CaEuGeAs2 (Cm)

This crystal was built from Ca2GeP2 (Cmc21) by replacing P by As, then replacing 50% of the Ca by Eu in an ordered pattern.

We optimised the atoms and lattice with plane-wave PBEsol in VASP, keeping the symmetry. For comparison we relaxed it with the machine-learned potential MACE-MPA-0.

Computing times, on virtual CPUs of a shared Intel Xeon server
Method | k-points | One run
PBEsol (VASP) | 8×5×8 | 29 min on 16 CPUs
HSE06 (VASP) | 4×3×4 | 2.2 h on 16 CPUs
MACE-MPA-0 | n/a | under 1 s on 1 CPU
One run is the wall time to compute the 10-atom cell from scratch, at fixed geometry with those k-points, plus any analysis of its bands, orbitals and charges, which differs between methods.

PBEsol: Without U the 4f levels lie too near the Fermi level. The density of states is a broadened average over interpolated bands, and can be 20% or more from the value at the Fermi level itself. The spins were started parallel, and another order may lie lower.

The crystal is monoclinic (Cm). Its primitive cell in POSCAR format:
CaEuGeAs2
1.0
4.0162 0 0
0 0.0034 6.2883
2.0081 -9.501 -0.0054
As Eu Ca Ge
4 2 2 2
Direct
0.1871 0.2972 0.6259
0.8124 0.7974 0.3752
0.421 0.3081 0.1579
0.5799 0.8126 0.8401
0.0353 0.4849 0.9293
0.8047 0.3121 0.3907
0.9644 0.9831 0.0712
0.1951 0.8102 0.6098
0.3897 0.6933 0.2205
0.6104 0.1954 0.7793

Property | PBEsol | MACE-MPA-0
Formation energy (eV/atom) | −0.862 | −0.842
Spin moment per atom (μB) | 1.38 | n/a
Volume per atom (Å³) | 23.99 | 25.23
Bulk modulus (GPa) | n/a | 46
Density of states within 0.4 eV of E_F (states/eV per atom) | 1.32 | n/a

It has no band gap in PBEsol, and the states at the Fermi level are mainly Eu f.

At 0 K, MACE-MPA-0 finds no imaginary vibration in a supercell of 80 atoms. Its PBEsol energy of mixing from Ca2GeAs2 and Eu2GeAs2 in the Cmc21 structure is +5 meV/atom.